Relaxed structures: Hg2Zn3Se3Te2

Films of Hg2Zn3Se3Te2 with (010) faces were cut to different thicknesses. Each has the bulk's composition, and bare surfaces. Indices refer to the conventional cell of the ordered crystal (Cm). The in-plane lattice was held at the bulk's, and all atoms relaxed.

The (010) surface of Hg2Zn3Se3Te2 (Cm), 4.2 Å film, relaxed in HSE06:
20
Lattice="12.8643 0.0065 0 -2.837 10.0902 0 0 0 15.1136" pbc="T T F"
Te 5.44 2.655 6.122
Te 11.188 0.438 6.167
Se -0.053 4.607 6.287
Se 1.257 8.793 6.274
Se 6.915 6.605 6.594
Zn 3.71 0.939 7.089
Hg 10.939 3.009 7.172
Hg -0.438 7.016 7.224
Zn 5.242 4.991 7.281
Zn 6.645 8.908 7.315
Zn 1.631 3.859 7.799
Zn -2.609 10.033 7.833
Hg 7.412 1.974 7.889
Hg 3.089 8.05 7.942
Zn 8.723 5.988 8.024
Se 1.902 1.557 8.52
Se 9.108 3.752 8.839
Se 4.961 9.655 8.827
Te 3.338 5.48 8.947
Te 10.453 7.704 8.992

The (010) surface of Hg2Zn3Se3Te2 (Cm), 4.2 Å film, relaxed in PBEsol:
20
Lattice="12.74 0 0 -2.8146 9.987 0 0 0 15.1136" pbc="T T F"
Te 5.387 2.624 6.133
Te 11.07 0.416 6.177
Se -0.05 4.552 6.271
Se 1.245 8.728 6.251
Se 6.839 6.529 6.584
Zn 3.67 0.939 7.105
Hg 10.829 2.969 7.192
Hg -0.422 6.95 7.216
Zn 5.189 4.93 7.294
Zn 6.573 8.802 7.334
Zn 1.61 3.808 7.78
Zn -2.588 9.923 7.82
Hg 7.356 1.957 7.897
Hg 3.052 7.963 7.921
Zn 8.633 5.933 8.008
Se 1.876 1.536 8.529
Se 4.913 9.545 8.842
Se 9.022 3.734 8.862
Te 3.292 5.409 8.936
Te 10.35 7.617 8.981

The (010) surface of Hg2Zn3Se3Te2 (Cm), 4.2 Å film, relaxed in r2SCAN:
20
Lattice="12.8346 -0.0063 0 -2.8405 10.0654 0 0 0 15.1136" pbc="T T F"
Te 5.418 2.654 6.119
Te 11.155 0.41 6.167
Se -0.044 4.589 6.281
Se 1.245 8.793 6.254
Se 6.887 6.576 6.618
Zn 3.702 0.942 7.085
Hg 10.908 2.98 7.19
Hg -0.438 7 7.229
Zn 5.225 4.966 7.298
Zn 6.622 8.869 7.329
Zn 1.625 3.839 7.785
Zn -2.612 10.001 7.815
Hg 7.4 1.964 7.884
Hg 3.071 8.016 7.924
Zn 8.699 5.972 8.029
Se 1.89 1.546 8.496
Se 4.953 9.618 8.833
Se 9.083 3.758 8.86
Te 3.318 5.446 8.947
Te 10.415 7.683 8.995

The (010) surface of Hg2Zn3Se3Te2 (Cm), 6.3 Å film, relaxed in HSE06:
30
Lattice="12.8643 0.0065 0 -2.837 10.0902 0 0 0 17.2272" pbc="T T F"
Te 5.555 2.554 6.141
Te 11.431 0.352 6.271
Se 1.416 8.845 6.294
Se 0.171 4.445 6.426
Se 7.083 6.552 6.478
Hg -0.276 6.958 6.83
Hg 10.938 2.969 6.902
Zn 5.278 5.029 6.896
Zn 3.634 0.982 6.956
Zn 6.653 8.864 7.008
Zn 12.703 0.056 8.614
Se 1.932 1.536 8.614
Hg 6.841 2.189 8.614
Se 9.076 3.74 8.614
Zn 1.221 3.992 8.614
Te 3.398 5.583 8.614
Zn 8.267 6.104 8.614
Te 10.515 7.583 8.614
Hg 2.661 8.345 8.614
Se 5.022 9.661 8.614
Zn 6.653 8.864 10.22
Zn 3.634 0.982 10.271
Hg 10.938 2.969 10.325
Zn 5.278 5.029 10.331
Hg -0.276 6.958 10.397
Se 7.083 6.552 10.749
Se 0.171 4.445 10.801
Se 1.416 8.845 10.933
Te 11.431 0.352 10.956
Te 5.555 2.554 11.086

The (010) surface of Hg2Zn3Se3Te2 (Cm), 6.3 Å film, relaxed in PBEsol:
30
Lattice="12.74 0 0 -2.8146 9.987 0 0 0 17.2272" pbc="T T F"
Te 5.488 2.531 6.15
Te 11.329 0.321 6.295
Se 1.405 8.774 6.29
Se 0.195 4.381 6.437
Se 7.014 6.475 6.488
Hg -0.253 6.88 6.873
Zn 3.603 0.976 7.003
Hg 10.841 2.924 6.951
Zn 5.23 4.969 6.955
Zn 6.596 8.759 7.064
Zn 12.571 0.046 8.614
Se 1.891 1.519 8.614
Hg 6.753 2.177 8.614
Se 8.968 3.717 8.614
Zn 1.202 3.941 8.614
Te 3.339 5.532 8.614
Zn 8.162 6.055 8.614
Te 10.397 7.496 8.614
Hg 2.599 8.279 8.614
Se 4.954 9.573 8.614
Zn 3.603 0.976 10.224
Zn 6.596 8.759 10.164
Hg 10.841 2.924 10.276
Zn 5.23 4.969 10.272
Hg -0.253 6.88 10.354
Se 7.014 6.475 10.739
Se 0.195 4.381 10.79
Te 11.329 0.321 10.932
Se 1.405 8.774 10.938
Te 5.488 2.531 11.077

The (010) surface of Hg2Zn3Se3Te2 (Cm), 6.3 Å film, relaxed in r2SCAN:
30
Lattice="12.8346 -0.0063 0 -2.8405 10.0654 0 0 0 17.2272" pbc="T T F"
Te 5.512 2.561 6.127
Te 11.415 0.316 6.282
Se 1.405 8.848 6.281
Se 0.189 4.407 6.436
Se 7.053 6.526 6.49
Hg -0.248 6.925 6.85
Hg 10.907 2.931 6.933
Zn 5.259 5.015 6.928
Zn 3.625 0.983 6.975
Zn 6.643 8.823 7.041
Zn 12.678 0.027 8.614
Se 1.922 1.522 8.614
Hg 6.768 2.204 8.614
Se 9.026 3.739 8.614
Zn 1.222 3.965 8.614
Te 3.374 5.573 8.614
Zn 8.234 6.089 8.614
Te 10.482 7.541 8.614
Hg 2.635 8.353 8.614
Se 5.017 9.648 8.614
Zn 6.643 8.823 10.186
Zn 3.625 0.983 10.252
Hg 10.907 2.931 10.294
Zn 5.259 5.015 10.299
Hg -0.248 6.925 10.378
Se 7.053 6.526 10.738
Se 0.189 4.407 10.791
Te 11.415 0.316 10.945
Se 1.405 8.848 10.946
Te 5.512 2.561 11.101

The (010) surface of Hg2Zn3Se3Te2 (Cm), 8.5 Å film, relaxed in HSE06:
40
Lattice="12.8643 0.0065 0 -2.837 10.0902 0 0 0 19.3408" pbc="T T F"
Te 5.533 2.555 6.046
Te 11.39 0.395 6.183
Se 1.355 8.845 6.225
Se 0.195 4.436 6.408
Se 7.067 6.554 6.48
Hg -0.271 6.925 6.916
Zn 3.698 0.975 7.044
Hg 10.976 2.981 7.033
Zn 5.32 4.978 6.98
Zn 6.73 8.863 7.119
Hg 7.062 2.109 8.321
Hg 2.816 8.218 8.302
Zn 12.825 0.087 8.377
Zn 1.307 3.956 8.521
Zn 8.327 6.061 8.509
Te 10.524 7.593 8.635
Se 1.996 1.526 8.677
Se 9.148 3.739 8.719
Te 3.485 5.525 8.727
Se 5.072 9.609 8.705
Te 11.336 0.483 10.614
Se 0.059 4.561 10.636
Se 1.298 8.781 10.621
Te 5.511 2.545 10.706
Se 7.01 6.574 10.664
Zn 3.313 1.013 10.832
Zn 6.321 9.004 10.819
Hg 10.666 3.176 11.039
Zn 4.974 5.129 10.964
Hg -0.789 7.151 11.02
Zn 1.716 3.814 12.221
Zn 8.711 6.023 12.296
Hg 3.125 8.023 12.308
Hg 7.58 1.883 12.425
Zn -2.531 10.02 12.36
Se 2.054 1.505 12.861
Se 5.209 9.485 12.933
Se 9.206 3.803 13.116
Te 3.54 5.437 13.157
Te 10.546 7.603 13.295

The (010) surface of Hg2Zn3Se3Te2 (Cm), 8.5 Å film, relaxed in PBEsol:
40
Lattice="12.74 0 0 -2.8146 9.987 0 0 0 19.3408" pbc="T T F"
Te 5.468 2.528 6.069
Te 11.287 0.365 6.217
Se 1.342 8.779 6.236
Se 0.223 4.376 6.438
Se 6.997 6.474 6.494
Zn 5.275 4.913 7.038
Hg -0.241 6.853 6.963
Zn 3.668 0.972 7.099
Hg 10.888 2.936 7.091
Zn 6.674 8.752 7.173
Hg 6.975 2.085 8.346
Hg 2.76 8.142 8.332
Zn 12.693 0.081 8.397
Zn 1.294 3.909 8.548
Zn 8.222 6.008 8.523
Te 10.403 7.509 8.638
Se 1.965 1.508 8.701
Se 9.047 3.713 8.735
Te 3.442 5.463 8.749
Se 5.018 9.51 8.719
Te 11.219 0.469 10.592
Se 0.055 4.516 10.621
Se 6.928 6.501 10.64
Se 1.269 8.707 10.606
Te 5.441 2.515 10.703
Zn 3.259 1.015 10.818
Zn 6.256 8.903 10.793
Zn 4.916 5.075 10.943
Hg 10.538 3.149 11.009
Hg -0.803 7.079 10.995
Zn 1.711 3.758 12.168
Zn 8.631 5.965 12.242
Hg 3.111 7.93 12.25
Zn -2.502 9.907 12.302
Hg 7.536 1.859 12.378
Se 2.034 1.481 12.847
Se 5.186 9.369 12.903
Se 9.119 3.786 13.105
Te 3.51 5.359 13.124
Te 10.431 7.522 13.272

The (010) surface of Hg2Zn3Se3Te2 (Cm), 8.5 Å film, relaxed in r2SCAN:
40
Lattice="12.8346 -0.0063 0 -2.8405 10.0654 0 0 0 19.3408" pbc="T T F"
Te 5.491 2.558 6.036
Te 11.37 0.366 6.196
Se 1.33 8.85 6.212
Se 0.216 4.401 6.428
Se 7.038 6.524 6.498
Hg -0.247 6.892 6.942
Zn 5.307 4.955 7.01
Zn 3.687 0.979 7.063
Hg 10.948 2.947 7.082
Zn 6.721 8.82 7.148
Hg 7.02 2.11 8.315
Hg 2.806 8.201 8.278
Zn 12.795 0.07 8.385
Zn 1.308 3.934 8.537
Zn 8.289 6.042 8.521
Te 10.48 7.56 8.63
Se 1.985 1.516 8.681
Se 9.11 3.739 8.744
Te 3.472 5.504 8.735
Se 5.07 9.581 8.71
Te 11.31 0.468 10.605
Se 0.073 4.552 10.631
Se 1.272 8.775 10.597
Te 5.483 2.53 10.71
Se 6.982 6.546 10.66
Zn 3.292 1.013 10.82
Zn 6.305 8.964 10.804
Zn 4.957 5.106 10.956
Hg -0.818 7.145 11.026
Hg 10.644 3.165 11.063
Zn 1.724 3.79 12.193
Zn 8.684 6.009 12.277
Hg 3.11 7.983 12.259
Zn -2.531 9.991 12.331
Hg 7.59 1.856 12.399
Se 2.041 1.495 12.843
Se 5.213 9.431 12.912
Se 9.168 3.815 13.129
Te 3.533 5.402 13.144
Te 10.488 7.587 13.305
